WTiO4 (Cmmm)

The starting structure is that of TiO2 (P4_2/mnm), with 1/2 of the Ti replaced by W in one ordered arrangement.

Structure relaxed by LDA in our DFT code. Relaxed separately: the machine-learned potential PET-OMAD-S.

Computing times, on virtual CPUs of a shared Intel Xeon (Granite Rapids) server
Method | k-points | One run
LDA (our DFT code) | 9×9×14 | 50 s on 1 CPU
MS2 (VASP) | 9×9×14 | not given
PET-OMAD-S | n/a | under 1 s on 1 CPU
One run is the wall time to compute the 6-atom cell from scratch, at fixed geometry with those k-points, plus any analysis of its bands, orbitals and charges, which differs between methods.

A machine-learned potential finds that this structure, once disturbed, distorts and gains at least 6 meV per atom. The density of states is a broadened average over interpolated bands, and can be 20% or more from the value at the Fermi level itself.

data_WTiO4
_symmetry_space_group_name_H-M 'Cmmm'
_symmetry_Int_Tables_number 65
_cell_length_a 6.572
_cell_length_b 6.79
_cell_length_c 2.815
_cell_angle_alpha 90
_cell_angle_beta 90
_cell_angle_gamma 90
loop_
_atom_site_label
_atom_site_fract_x
_atom_site_fract_y
_atom_site_fract_z
O1 0 0.2908 0.5
O2 0.2048 0 0
Ti1 0 0 0.5
W1 0 0.5 0

At 0 K, LDA finds no imaginary vibration at the zone centre, though PET-OMAD-S finds it unstable against strain.

Property | LDA | PET-OMAD-S
Formation energy (eV/atom) | −2.797 | n/a
Volume per atom (Å³) | 10.47 | 10.74
Bulk modulus (GPa) | 275 | n/a
Density of states at E_F (states/eV per atom) | 0.56 | n/a
Shear modulus (GPa) | 115 | n/a
Highest phonon at Γ (cm⁻¹) | 712 | 697

It has no band gap in LDA, and the states at the Fermi level are mainly W d and Ti d.